Monoclinic Ac4N2Se3 from first principles

Ac4N2Se3 was modelled from Ac4N2S3 (C2/m) by replacing S by Se.

Method
The geometry is from PBEsol (our DFT code, 590 eV cutoff) under symmetry constraints. Single-point runs followed with TASK (VASP). Values from the hybrid HSE06 (our DFT code) and r2SCAN (our DFT code) follow a separate relaxation.

Computing times, on virtual CPUs of a shared AMD EPYC server
Method | k-points | One run
PBEsol (our DFT code) | 6×6×6 | 3 min on 2 CPUs
r2SCAN (our DFT code) | 6×6×6 | 2.4 min on 2 CPUs
TASK (VASP) | 6×6×6 | not given
HSE06 (our DFT code) | 4×4×4 | 2.8 min on 6 CPUs
One run is the wall time to compute the 9-atom cell from scratch, at fixed geometry with those k-points, plus any analysis of its bands, orbitals and charges, which differs between methods. Semilocal runs correct the energies, forces and stresses of HSE06 (our DFT code) for a coarse k-mesh, and a single run's time leaves them out.

Spin-orbit coupling is left out of the properties listed below, though the crystal holds Ac. TASK is a meta-GGA for band gaps, whose exchange depends strongly on the kinetic energy density, with LDA correlation. The HSE06 k-mesh is coarse, which can put its gap about 0.05 eV off.

Properties
Band gap (eV): PBEsol gives 1.00, HSE06 gives 2.23, r2SCAN gives 1.70, TASK gives 2.03
Formation energy (eV/atom): PBEsol gives −1.754, HSE06 gives −1.922, r2SCAN gives −2.034
Volume per atom (Å³): PBEsol gives 27.37, HSE06 gives 29.79, r2SCAN gives 29.72
Mean static permittivity: r2SCAN gives 17.2
Bulk modulus (GPa): PBEsol gives 45, r2SCAN gives 37
Harmonic-mean electron mass (m_e): HSE06 gives 0.894, r2SCAN gives 0.882, TASK gives 0.636

In PBEsol the gap is indirect; the valence edge is mainly N p and Se p; the conduction edge is mainly Ac d. The machine-learned potential SevenNet-l3i5+D3(BJ) has no result, as it relaxes the parent to another structure.

Stability
At 0 K, PBEsol finds no imaginary vibration at the zone centre.

Structure
The crystal is monoclinic (C2/m). Its primitive cell in extended XYZ format, in Å:
9
Lattice="0 -4.2476 0 -7.0261 2.1238 0.6281 0.732 2.1238 -8.3202" pbc="T T T"
N -6.609 0 -2.354
N 0.315 0 -5.338
Se 0 0 0
Se -3.344 -2.124 -1.936
Se -2.95 2.124 -5.757
Ac -5.358 0 -4.486
Ac -0.936 0 -3.206
Ac -1.152 0 -7.109
Ac -5.142 0 -0.584